Relaxed structures: KRbSn2O3

In KRbSn2O3, every Sn atom was replaced by Cu or Cd. Each began in the structure of KRbSn2O3, and the atoms and the lattice relaxed within its symmetry.

KRbCu2O3 (R-3m), held on the lattice of KRbSn2O3, relaxed in PBE (VASP):
{"group": "R-3m", "cell": {"a": 6.166, "c": 15.117}, "sites": [["Cu", "6c", 0, 0, 0.1933], ["K", "3b", 0, 0, 0.5], ["O", "9d", 0, 0.5, 0.5], ["Rb", "3a", 0, 0, 0]]}
